Relaxed structures: MgSnO3

Films of MgSnO3 with (001) faces were cut to different thicknesses. Each has the bulk's composition, and bare surfaces. Indices refer to the conventional cell of the ordered crystal (C2/m). The in-plane lattice was held at the bulk's, and all atoms relaxed.

The (001) surface of MgSnO3 (C2/m), 6.0 Å film, relaxed in PBEsol (VASP):
10
Lattice="6.5443 -0.0002 0 -0.7956 3.1275 0 0 0 17.6228" pbc="T T F"
O 3.518 2.56 6.524
O 0.027 1.672 7.077
Mg 1.422 0.362 7.231
Sn 4.641 1.181 7.521
O 2.771 0.705 8.63
O 4.591 2.833 8.992
Sn 2.72 2.357 10.102
Mg 0.19 0.048 10.391
O 0.79 1.866 10.546
O 3.843 0.978 11.099

The (001) surface of MgSnO3 (C2/m), 12.0 Å film, relaxed in PBEsol (VASP):
20
Lattice="6.5443 -0.0002 0 -0.7956 3.1275 0 0 0 23.6406" pbc="T T F"
O 3.548 2.568 6.514
O -0.029 1.658 7.084
Mg 1.317 0.335 7.302
Sn 4.607 1.172 7.52
O 2.76 0.702 8.565
O 4.479 2.804 9.081
Sn 2.598 2.326 9.989
O 0.69 1.84 10.258
Mg 0.089 0.023 10.54
O 3.532 0.898 11.159
O 5.442 3.049 12.481
Mg 3.136 0.798 13.1
O 1.739 2.107 13.382
Sn -0.169 1.622 13.652
O 4.495 1.144 14.56
O 0.465 0.118 15.076
Sn 4.367 2.776 16.121
Mg 1.908 0.485 16.338
O 2.458 2.29 16.557
O 5.426 1.38 17.126

The (001) surface of MgSnO3 (C2/m), 18.1 Å film, relaxed in PBEsol (VASP):
30
Lattice="6.5443 -0.0002 0 -0.7956 3.1275 0 0 0 29.6584" pbc="T T F"
O 3.556 2.57 6.515
O -0.024 1.659 7.079
Mg 1.321 0.336 7.298
Sn 4.614 1.174 7.52
O 2.763 0.703 8.559
O 4.482 2.805 9.083
Sn 2.598 2.326 9.981
O 0.689 1.84 10.253
Mg 0.089 0.023 10.553
O 3.536 0.9 11.151
O 5.451 3.052 12.504
Mg 3.091 0.786 13.076
O 1.71 2.1 13.324
Sn -0.167 1.622 13.674
O 4.468 1.137 14.508
O 0.369 0.094 15.151
Sn 4.209 2.736 15.985
O 2.331 2.258 16.334
Mg 1.746 0.444 16.582
O 5.135 1.306 17.154
O 1.301 0.331 18.507
Mg 4.749 1.208 19.106
O 3.353 2.518 19.405
Sn 1.444 2.032 19.677
O 6.104 1.553 20.576
O 2.074 0.528 21.099
Sn 0.223 0.057 22.138
Mg 3.517 0.895 22.36
O 4.065 2.699 22.579
O 0.486 1.789 23.144
